Relaxed structures: Sr2Pt4AlSi3

One point defect at a time was put into Sr2Pt4AlSi3: Al-on-Sr antisite; Pt vacancy (site 1 of 3); Pt vacancy (site 3 of 3). The perfect cell has 30 atoms. Its lattice was held, and the atoms relaxed.

Sr2Pt4AlSi3 (P-4m2), relaxed in r2SCAN:
{"group": "P-4m2", "cell": {"a": 4.295, "c": 10.083}, "sites": [["Al", "1c", 0.5, 0.5, 0.5], ["Pt", "1a", 0, 0, 0], ["Pt", "1b", 0.5, 0.5, 0], ["Pt", "2g", 0, 0.5, 0.3695], ["Si", "1d", 0, 0, 0.5], ["Si", "2g", 0, 0.5, 0.1252], ["Sr", "2g", 0, 0.5, 0.7497]]}

Sr2Pt4AlSi3 (P-4m2), relaxed in PBEsol:
{"group": "P-4m2", "cell": {"a": 4.26, "c": 10.059}, "sites": [["Al", "1c", 0.5, 0.5, 0.5], ["Pt", "1a", 0, 0, 0], ["Pt", "1b", 0.5, 0.5, 0], ["Pt", "2g", 0, 0.5, 0.3689], ["Si", "1d", 0, 0, 0.5], ["Si", "2g", 0, 0.5, 0.1265], ["Sr", "2g", 0, 0.5, 0.7494]]}

A neutral Al-on-Sr antisite in Sr2Pt4AlSi3 (P-4m2), 30-atom cell, relaxed in r2SCAN:
30
Lattice="4.2948 4.2948 0 -4.2948 8.5896 0 0 0 10.0833" pbc="T T T"
Si -2.131 4.272 1.226
Si 2.147 4.295 1.18
Si -2.163 8.612 1.226
Sr -0.003 6.469 2.482
Sr 0.003 10.71 2.482
Al 0 2.147 3.411
Pt 2.147 4.295 3.619
Pt -1.975 4.169 3.664
Pt -2.32 8.715 3.664
Al -2.147 6.442 4.944
Al 2.195 2.218 5.048
Al 2.1 6.371 5.048
Si 0 8.59 4.954
Si 4.236 4.249 5.074
Si 0.059 4.34 5.074
Pt 0 2.147 6.318
Pt -0.015 6.486 6.336
Pt 0.015 10.693 6.336
Sr -2.137 4.301 7.523
Sr -2.158 8.583 7.523
Sr 2.147 4.295 7.579
Si 0 2.147 8.792
Si 0.013 6.441 8.817
Si -0.013 10.738 8.817
Pt 2.12 2.151 10.047
Pt -2.147 6.442 10.046
Pt 2.175 6.439 10.047
Pt -0.015 4.29 10.076
Pt -4.28 8.594 10.076
Pt 0 8.59 10.07

A neutral Al-on-Sr antisite in Sr2Pt4AlSi3 (P-4m2), 30-atom cell, relaxed in PBEsol:
30
Lattice="4.2603 4.2603 0 -4.2603 8.5207 0 0 0 10.0593" pbc="T T T"
Pt -0.013 4.256 0.012
Pt -4.247 8.525 0.012
Si -2.123 4.252 1.242
Si 2.13 4.26 1.21
Si -2.138 8.529 1.242
Sr 0.002 6.418 2.495
Sr -0.002 10.624 2.495
Al 0 2.13 3.103
Pt 2.13 4.26 3.626
Pt -1.96 4.141 3.656
Pt -2.3 8.64 3.656
Al -2.13 6.39 4.935
Si 0 8.521 4.94
Al 2.12 2.193 5.041
Al 2.14 6.328 5.041
Si 0.056 4.268 5.073
Si 4.204 4.253 5.073
Pt -0.001 6.428 6.309
Pt 0.001 10.613 6.309
Pt 0 2.13 6.377
Sr -2.123 4.273 7.509
Sr -2.137 8.508 7.509
Sr 2.13 4.26 7.57
Si 0 2.13 8.797
Si 0.014 6.386 8.777
Si -0.014 10.655 8.777
Pt 2.114 2.126 10.049
Pt -2.13 6.39 10.023
Pt 2.146 6.394 10.049
Pt 0 8.521 10.042

A neutral Pt vacancy (site 1 of 3) in Sr2Pt4AlSi3 (P-4m2), 30-atom cell, relaxed in r2SCAN:
{"group": "C222", "cell": {"a": 6.074, "b": 18.221, "c": 10.083}, "sites": [["Al", "2c", 0, 0.5, 0.5], ["Al", "4h", 0, 0.1595, 0.5], ["Pt", "2b", 0, 0.5, 0], ["Pt", "4g", 0, 0.1672, 0], ["Pt", "4g", 0, 0.3266, 0], ["Pt", "4k", 0.25, 0.25, 0.3813], ["Pt", "8l", 0.2482, 0.4193, 0.6383], ["Si", "2d", 0, 0, 0.5], ["Si", "4h", 0, 0.3388, 0.5], ["Si", "4k", 0.25, 0.25, 0.1356], ["Si", "8l", 0.241, 0.4123, 0.8821], ["Sr", "4k", 0.25, 0.25, 0.7416], ["Sr", "8l", 0.2438, 0.0819, 0.2404]]}

A neutral Pt vacancy (site 1 of 3) in Sr2Pt4AlSi3 (P-4m2), 30-atom cell, relaxed in PBEsol:
{"group": "C222", "cell": {"a": 6.025, "b": 18.075, "c": 10.059}, "sites": [["Al", "2c", 0, 0.5, 0.5], ["Al", "4h", 0, 0.1601, 0.5], ["Pt", "2b", 0, 0.5, 0], ["Pt", "4g", 0, 0.1688, 0], ["Pt", "4g", 0, 0.3285, 0], ["Pt", "4k", 0.25, 0.25, 0.3798], ["Pt", "8l", 0.2489, 0.4193, 0.6387], ["Si", "2d", 0, 0, 0.5], ["Si", "4h", 0, 0.3384, 0.5], ["Si", "4k", 0.25, 0.25, 0.1361], ["Si", "8l", 0.2454, 0.4131, 0.8815], ["Sr", "4k", 0.25, 0.25, 0.7421], ["Sr", "8l", 0.2454, 0.0822, 0.2414]]}

A neutral Pt vacancy (site 3 of 3) in Sr2Pt4AlSi3 (P-4m2), 30-atom cell, relaxed in r2SCAN:
29
Lattice="4.2948 4.2948 0 -4.2948 8.5896 0 0 0 10.0833" pbc="T T T"
Pt 4.256 4.306 0.003
Pt -0.225 4.56 0.031
Pt 2.162 6.411 0.01
Pt -1.894 10.513 0.052
Si 2.009 4.165 1.055
Si -2.092 8.515 1.363
Si 2.082 8.652 1.36
Sr -0.025 2.122 2.428
Sr 0.002 6.465 2.574
Sr -0.004 10.713 2.581
Pt 2.127 4.27 3.485
Pt -2.092 4.216 3.839
Pt -2.228 8.647 3.842
Al 1.957 2.286 5.03
Si 0.096 4.28 4.981
Si 4.167 4.314 4.99
Al 2.314 6.279 5.027
Al -2.15 6.433 5.077
Si -0.011 8.588 5.081
Pt 0.101 6.394 6.268
Pt -0.11 10.782 6.267
Sr -2.065 4.225 7.507
Sr -2.245 8.657 7.508
Sr 2.134 4.283 7.66
Si -0.064 6.526 8.705
Si 0.06 10.653 8.708
Si 0.17 2.32 9.27
Pt -2.251 6.547 10.068
Pt 0.1 8.497 10.071

A neutral Pt vacancy (site 3 of 3) in Sr2Pt4AlSi3 (P-4m2), 30-atom cell, relaxed in PBEsol:
29
Lattice="4.2603 4.2603 0 -4.2603 8.5207 0 0 0 10.0593" pbc="T T T"
Pt 4.231 4.261 0.002
Pt -0.215 4.519 0.027
Pt 2.135 6.37 0.009
Pt -1.882 10.436 0.05
Si 1.997 4.136 1.075
Si -2.074 8.445 1.368
Si 2.065 8.584 1.366
Sr -0.024 2.105 2.406
Sr 0.01 6.406 2.576
Sr -0.014 10.631 2.583
Pt 2.112 4.237 3.505
Pt -2.087 4.19 3.814
Pt -2.198 8.574 3.815
Si 0.079 4.236 4.973
Si 4.152 4.285 4.98
Al 2.349 6.254 5.042
Al 1.88 2.244 5.054
Al -2.135 6.384 5.069
Si -0.012 8.52 5.065
Pt 0.111 6.343 6.248
Pt -0.122 10.696 6.249
Sr -2.053 4.203 7.488
Sr -2.221 8.577 7.492
Sr 2.122 4.254 7.638
Si -0.059 6.469 8.667
Si 0.055 10.57 8.67
Si 0.163 2.293 9.206
Pt -2.23 6.487 10.042
Pt 0.093 8.43 10.044
